Relaxed structures: Al2NP

The amount of Ge in Al2NP was varied, by putting it in place of one P atom in cells of 52, 28 and 16 atoms. In each cell the atoms and the lattice relaxed.

Ge substituting for P in Al2NP (R3m), 7.69% Ge, spin-polarized, relaxed in PBE (VASP):
{"group": "R3", "cell": {"a": 12.432, "c": 17.709}, "sites": [["Al", "3a", 0, 0, 0.0205], ["Al", "3a", 0, 0, 0.4834], ["Al", "9b", 0.025, 0.4334, 0.15], ["Al", "9b", 0.0273, 0.4372, 0.6806], ["Al", "9b", 0.0509, 0.8718, 0.8112], ["Al", "9b", 0.0516, 0.8718, 0.3462], ["Al", "9b", 0.0994, 0.7415, 0.1505], ["Al", "9b", 0.1039, 0.743, 0.6783], ["Al", "9b", 0.1805, 0.0513, 0.6765], ["Al", "9b", 0.182, 0.0534, 0.1536], ["Ge", "3a", 0, 0, 0.8849], ["N", "3a", 0, 0, 0.3755], ["N", "9b", 0.025, 0.4346, 0.042], ["N", "9b", 0.0519, 0.8707, 0.7043], ["N", "9b", 0.1013, 0.7434, 0.0425], ["N", "9b", 0.1815, 0.0522, 0.0459], ["P", "9b", 0.0312, 0.4412, 0.5465], ["P", "9b", 0.0529, 0.8719, 0.213], ["P", "9b", 0.1072, 0.7441, 0.5441], ["P", "9b", 0.1805, 0.0529, 0.5433]]}

Ge substituting for P in Al2NP (R3m), 14.3% Ge, relaxed in PBE (VASP):
{"group": "R3", "cell": {"a": 9.102, "c": 17.827}, "sites": [["Al", "3a", 0, 0, 0.0189], ["Al", "3a", 0, 0, 0.4828], ["Al", "9b", 0.0479, 0.8087, 0.6789], ["Al", "9b", 0.0515, 0.8084, 0.1518], ["Al", "9b", 0.1423, 0.4289, 0.4793], ["Al", "9b", 0.144, 0.428, 0.0116], ["Ge", "3a", 0, 0, 0.8846], ["N", "3a", 0, 0, 0.3752], ["N", "9b", 0.0487, 0.8067, 0.0447], ["N", "9b", 0.1408, 0.4262, 0.3727], ["P", "9b", 0.0535, 0.8135, 0.5457], ["P", "9b", 0.1442, 0.4259, 0.8781]]}

Ge substituting for P in Al2NP (R3m), 25% Ge, spin-polarized, relaxed in PBE (VASP):
{"group": "R3m", "cell": {"a": 6.856, "c": 18.053}, "sites": [["Al", "3a", 0, 0, 0.5164], ["Al", "3a", 0, 0, 0.9842], ["Al", "9b", 0.0017, 0.5009, 0.9874], ["Al", "9b", 0.007, 0.5035, 0.5199], ["Ge", "3a", 0, 0, 0.1167], ["N", "3a", 0, 0, 0.6233], ["N", "9b", 0.1671, 0.3343, 0.9583], ["P", "9b", 0.0001, 0.5, 0.1208]]}
